Relaxed structures: NbRh

In NbRh, every Rh atom was replaced by Cu, Pt or Au. Each began in the structure of NbRh, and the atoms and the lattice relaxed within its symmetry.

NbRh (P4/mmm), relaxed in BEEF-vdW (VASP):
{"group": "P4/mmm", "cell": {"a": 2.875, "c": 3.877}, "sites": [["Nb", "1a", 0, 0, 0], ["Rh", "1d", 0.5, 0.5, 0.5]]}

NbRh (P4/mmm), relaxed in MS2 (GPAW):
{"group": "P4/mmm", "cell": {"a": 2.838, "c": 3.85}, "sites": [["Nb", "1a", 0, 0, 0], ["Rh", "1d", 0.5, 0.5, 0.5]]}

NbCu (P4/mmm), relaxed in BEEF-vdW (VASP):
{"group": "P4/mmm", "cell": {"a": 2.77, "c": 3.974}, "sites": [["Cu", "1d", 0.5, 0.5, 0.5], ["Nb", "1a", 0, 0, 0]]}

NbCu (P4/mmm), relaxed in MS2 (GPAW):
{"group": "P4/mmm", "cell": {"a": 2.748, "c": 3.866}, "sites": [["Cu", "1d", 0.5, 0.5, 0.5], ["Nb", "1a", 0, 0, 0]]}

NbCu (P4/mmm), relaxed in HSE06 (our DFT code):
{"group": "P4/mmm", "cell": {"a": 2.755, "c": 3.919}, "sites": [["Cu", "1d", 0.5, 0.5, 0.5], ["Nb", "1a", 0, 0, 0]]}

NbCu (P4/mmm), relaxed in HISS (our DFT code):
{"group": "P4/mmm", "cell": {"a": 2.753, "c": 3.92}, "sites": [["Cu", "1d", 0.5, 0.5, 0.5], ["Nb", "1a", 0, 0, 0]]}

NbPt (P4/mmm), relaxed in BEEF-vdW (VASP):
{"group": "P4/mmm", "cell": {"a": 2.829, "c": 4.131}, "sites": [["Nb", "1a", 0, 0, 0], ["Pt", "1d", 0.5, 0.5, 0.5]]}

NbPt (P4/mmm), relaxed in LDA (Quantum ESPRESSO):
{"group": "P4/mmm", "cell": {"a": 2.767, "c": 4.058}, "sites": [["Nb", "1a", 0, 0, 0], ["Pt", "1d", 0.5, 0.5, 0.5]]}

NbPt (P4/mmm), relaxed in MS2 (GPAW):
{"group": "P4/mmm", "cell": {"a": 2.787, "c": 4.085}, "sites": [["Nb", "1a", 0, 0, 0], ["Pt", "1d", 0.5, 0.5, 0.5]]}

NbPt (P4/mmm), relaxed in HISS (our DFT code):
{"group": "P4/mmm", "cell": {"a": 2.776, "c": 4.116}, "sites": [["Nb", "1a", 0, 0, 0], ["Pt", "1d", 0.5, 0.5, 0.5]]}

NbAu (P4/mmm), relaxed in r2SCAN (our DFT code):
{"group": "P4/mmm", "cell": {"a": 2.897, "c": 4.149}, "sites": [["Au", "1d", 0.5, 0.5, 0.5], ["Nb", "1a", 0, 0, 0]]}

NbAu (P4/mmm), relaxed in PBEsol (our DFT code):
{"group": "P4/mmm", "cell": {"a": 2.863, "c": 4.144}, "sites": [["Au", "1d", 0.5, 0.5, 0.5], ["Nb", "1a", 0, 0, 0]]}

NbAu (P4/mmm), relaxed in BEEF-vdW (VASP):
{"group": "P4/mmm", "cell": {"a": 2.917, "c": 4.207}, "sites": [["Au", "1d", 0.5, 0.5, 0.5], ["Nb", "1a", 0, 0, 0]]}

NbAu (P4/mmm), relaxed in MS2 (GPAW):
{"group": "P4/mmm", "cell": {"a": 2.878, "c": 4.139}, "sites": [["Au", "1d", 0.5, 0.5, 0.5], ["Nb", "1a", 0, 0, 0]]}

NbPt (P4/mmm), held on the lattice of NbRh, relaxed in r2SCAN (our DFT code):
{"group": "P4/mmm", "cell": {"a": 2.852, "c": 3.845}, "sites": [["Nb", "1a", 0, 0, 0], ["Pt", "1d", 0.5, 0.5, 0.5]]}

NbPt (P4/mmm), held on the lattice of NbRh, relaxed in PBEsol (our DFT code):
{"group": "P4/mmm", "cell": {"a": 2.832, "c": 3.824}, "sites": [["Nb", "1a", 0, 0, 0], ["Pt", "1d", 0.5, 0.5, 0.5]]}

NbPt (P4/mmm), held on the lattice of NbRh, relaxed in BEEF-vdW (VASP):
{"group": "P4/mmm", "cell": {"a": 2.875, "c": 3.877}, "sites": [["Nb", "1a", 0, 0, 0], ["Pt", "1d", 0.5, 0.5, 0.5]]}

NbPt (P4/mmm), held on the lattice of NbRh, relaxed in LDA (Quantum ESPRESSO):
{"group": "P4/mmm", "cell": {"a": 2.811, "c": 3.803}, "sites": [["Nb", "1a", 0, 0, 0], ["Pt", "1d", 0.5, 0.5, 0.5]]}

NbPt (P4/mmm), held on the lattice of NbRh, relaxed in MS2 (GPAW):
{"group": "P4/mmm", "cell": {"a": 2.838, "c": 3.85}, "sites": [["Nb", "1a", 0, 0, 0], ["Pt", "1d", 0.5, 0.5, 0.5]]}

NbPt (P4/mmm), held on the lattice of NbRh, relaxed in HSE06 (our DFT code):
{"group": "P4/mmm", "cell": {"a": 2.833, "c": 3.835}, "sites": [["Nb", "1a", 0, 0, 0], ["Pt", "1d", 0.5, 0.5, 0.5]]}

NbPt (P4/mmm), held on the lattice of NbRh, relaxed in HISS (our DFT code):
{"group": "P4/mmm", "cell": {"a": 2.832, "c": 3.818}, "sites": [["Nb", "1a", 0, 0, 0], ["Pt", "1d", 0.5, 0.5, 0.5]]}
